Relaxed structures: TaNbAu6Zn4

Hydrostatic pressure was applied to TaNbAu6Zn4. The atoms and the lattice relaxed at each pressure.

TaNbAu6Zn4 (P4/mmm), relaxed in r2SCAN (VASP):
{"group": "P4/mmm", "cell": {"a": 2.96, "c": 44.545}, "sites": [["Au", "1c", 0.5, 0.5, 0], ["Au", "1d", 0.5, 0.5, 0.5], ["Au", "2h", 0.5, 0.5, 0.0806], ["Au", "2h", 0.5, 0.5, 0.1693], ["Au", "2h", 0.5, 0.5, 0.25], ["Au", "2h", 0.5, 0.5, 0.3303], ["Au", "2h", 0.5, 0.5, 0.4196], ["Nb", "2g", 0, 0, 0.375], ["Ta", "2g", 0, 0, 0.125], ["Zn", "2g", 0, 0, 0.0403], ["Zn", "2g", 0, 0, 0.2096], ["Zn", "2g", 0, 0, 0.2902], ["Zn", "2g", 0, 0, 0.4597]]}

TaNbAu6Zn4 (P4/mmm), relaxed in PBEsol (VASP):
{"group": "P4/mmm", "cell": {"a": 2.937, "c": 44.252}, "sites": [["Au", "1c", 0.5, 0.5, 0], ["Au", "1d", 0.5, 0.5, 0.5], ["Au", "2h", 0.5, 0.5, 0.0808], ["Au", "2h", 0.5, 0.5, 0.1692], ["Au", "2h", 0.5, 0.5, 0.25], ["Au", "2h", 0.5, 0.5, 0.3305], ["Au", "2h", 0.5, 0.5, 0.4194], ["Nb", "2g", 0, 0, 0.375], ["Ta", "2g", 0, 0, 0.125], ["Zn", "2g", 0, 0, 0.0402], ["Zn", "2g", 0, 0, 0.2097], ["Zn", "2g", 0, 0, 0.2903], ["Zn", "2g", 0, 0, 0.4597]]}

TaNbAu6Zn4 (P4/mmm), at 5 GPa, relaxed in r2SCAN (VASP):
{"group": "P4/mmm", "cell": {"a": 2.931, "c": 44.063}, "sites": [["Au", "1c", 0.5, 0.5, 0], ["Au", "1d", 0.5, 0.5, 0.5], ["Au", "2h", 0.5, 0.5, 0.0803], ["Au", "2h", 0.5, 0.5, 0.1697], ["Au", "2h", 0.5, 0.5, 0.25], ["Au", "2h", 0.5, 0.5, 0.33], ["Au", "2h", 0.5, 0.5, 0.42], ["Nb", "2g", 0, 0, 0.3751], ["Ta", "2g", 0, 0, 0.125], ["Zn", "2g", 0, 0, 0.0401], ["Zn", "2g", 0, 0, 0.2098], ["Zn", "2g", 0, 0, 0.2901], ["Zn", "2g", 0, 0, 0.4598]]}

TaNbAu6Zn4 (P4/mmm), at 5 GPa, relaxed in PBEsol (VASP):
{"group": "P4/mmm", "cell": {"a": 2.912, "c": 43.742}, "sites": [["Au", "1c", 0.5, 0.5, 0], ["Au", "1d", 0.5, 0.5, 0.5], ["Au", "2h", 0.5, 0.5, 0.0804], ["Au", "2h", 0.5, 0.5, 0.1696], ["Au", "2h", 0.5, 0.5, 0.2501], ["Au", "2h", 0.5, 0.5, 0.3302], ["Au", "2h", 0.5, 0.5, 0.4198], ["Nb", "2g", 0, 0, 0.3751], ["Ta", "2g", 0, 0, 0.1251], ["Zn", "2g", 0, 0, 0.0401], ["Zn", "2g", 0, 0, 0.2099], ["Zn", "2g", 0, 0, 0.2902], ["Zn", "2g", 0, 0, 0.4598]]}

TaNbAu6Zn4 (P4/mmm), at 10 GPa, relaxed in r2SCAN (VASP):
{"group": "P4/mmm", "cell": {"a": 2.909, "c": 43.588}, "sites": [["Au", "1c", 0.5, 0.5, 0], ["Au", "1d", 0.5, 0.5, 0.5], ["Au", "2h", 0.5, 0.5, 0.08], ["Au", "2h", 0.5, 0.5, 0.17], ["Au", "2h", 0.5, 0.5, 0.25], ["Au", "2h", 0.5, 0.5, 0.3297], ["Au", "2h", 0.5, 0.5, 0.4202], ["Nb", "2g", 0, 0, 0.3751], ["Ta", "2g", 0, 0, 0.125], ["Zn", "2g", 0, 0, 0.04], ["Zn", "2g", 0, 0, 0.21], ["Zn", "2g", 0, 0, 0.29], ["Zn", "2g", 0, 0, 0.4599]]}

TaNbAu6Zn4 (P4/mmm), at 10 GPa, relaxed in PBEsol (VASP):
{"group": "P4/mmm", "cell": {"a": 2.89, "c": 43.308}, "sites": [["Au", "1c", 0.5, 0.5, 0], ["Au", "1d", 0.5, 0.5, 0.5], ["Au", "2h", 0.5, 0.5, 0.0802], ["Au", "2h", 0.5, 0.5, 0.1699], ["Au", "2h", 0.5, 0.5, 0.2501], ["Au", "2h", 0.5, 0.5, 0.33], ["Au", "2h", 0.5, 0.5, 0.42], ["Nb", "2g", 0, 0, 0.3751], ["Ta", "2g", 0, 0, 0.1251], ["Zn", "2g", 0, 0, 0.04], ["Zn", "2g", 0, 0, 0.21], ["Zn", "2g", 0, 0, 0.2901], ["Zn", "2g", 0, 0, 0.4599]]}

TaNbAu6Zn4 (P4/mmm), at 15 GPa, relaxed in r2SCAN (VASP):
{"group": "P4/mmm", "cell": {"a": 2.888, "c": 43.206}, "sites": [["Au", "1c", 0.5, 0.5, 0], ["Au", "1d", 0.5, 0.5, 0.5], ["Au", "2h", 0.5, 0.5, 0.0798], ["Au", "2h", 0.5, 0.5, 0.1702], ["Au", "2h", 0.5, 0.5, 0.25], ["Au", "2h", 0.5, 0.5, 0.3296], ["Au", "2h", 0.5, 0.5, 0.4204], ["Nb", "2g", 0, 0, 0.3751], ["Ta", "2g", 0, 0, 0.1251], ["Zn", "2g", 0, 0, 0.0399], ["Zn", "2g", 0, 0, 0.21], ["Zn", "2g", 0, 0, 0.29], ["Zn", "2g", 0, 0, 0.46]]}

TaNbAu6Zn4 (P4/mmm), at 15 GPa, relaxed in PBEsol (VASP):
{"group": "P4/mmm", "cell": {"a": 2.871, "c": 42.909}, "sites": [["Au", "1c", 0.5, 0.5, 0], ["Au", "1d", 0.5, 0.5, 0.5], ["Au", "2h", 0.5, 0.5, 0.0799], ["Au", "2h", 0.5, 0.5, 0.1701], ["Au", "2h", 0.5, 0.5, 0.2501], ["Au", "2h", 0.5, 0.5, 0.3298], ["Au", "2h", 0.5, 0.5, 0.4203], ["Nb", "2g", 0, 0, 0.3751], ["Ta", "2g", 0, 0, 0.1251], ["Zn", "2g", 0, 0, 0.0399], ["Zn", "2g", 0, 0, 0.2102], ["Zn", "2g", 0, 0, 0.29], ["Zn", "2g", 0, 0, 0.4601]]}
